Crystal record: Cu3Ru (Pm-3m)

This crystal was built from Pt (Fm-3m) by replacing Pt by Cu, then replacing 25% of the Cu by Ru in an ordered pattern.

Method
VASP relaxed the cell in PBEsol, with PBE PAW potentials (Cu, Ru_pv), a 500 eV cutoff, Gaussian smearing of 0.1 eV. That geometry also served for r2SCAN (GPAW). A copy was also relaxed with the machine-learned potential PET-OMat-S.

Computing times, on virtual CPUs of a shared Intel Xeon (Granite Rapids) server
Method | k-points | One run
PBEsol (VASP) | 10×10×10 | not given
r2SCAN (GPAW) | 10×10×10 | 4.1 min on 1 CPU
PET-OMat-S | n/a | under 1 s on 1 CPU
One run is the wall time to compute the 4-atom cell from scratch, at fixed geometry with those k-points, plus any analysis of its bands, orbitals and charges, which differs between methods.

The density of states is a broadened average over interpolated bands, and can be 20% or more from the value at the Fermi level itself.

Structure
The crystal is cubic (Pm-3m). Its primitive cell in POSCAR format:
Cu3Ru
1.0
0 -3.6355 0
2.5707 0 2.5707
-2.5707 0 2.5707
Ru Cu
1 3
Direct
0 0 0
0 0.5 0.5
0.5 0 0.5
0.5 0.5 0

Stability
At 0 K, PBEsol finds no imaginary vibration at the zone centre. In PBEsol it is unstable against its elements.

Properties
Formation energy (eV/atom): PBEsol gives 0.304, PET-OMat-S gives 0.289
Volume per atom (Å³): PBEsol gives 12.01, PET-OMat-S gives 12.52
Bulk modulus (GPa): PBEsol gives 201, PET-OMat-S gives 156
Density of states within 0.4 eV of E_F (states/eV per atom): PBEsol gives 1.00, r2SCAN gives 0.90
Shear modulus (GPa): PBEsol gives 54, PET-OMat-S gives 56

It has no band gap in PBEsol, and the states at the Fermi level are mainly Ru d and Cu d.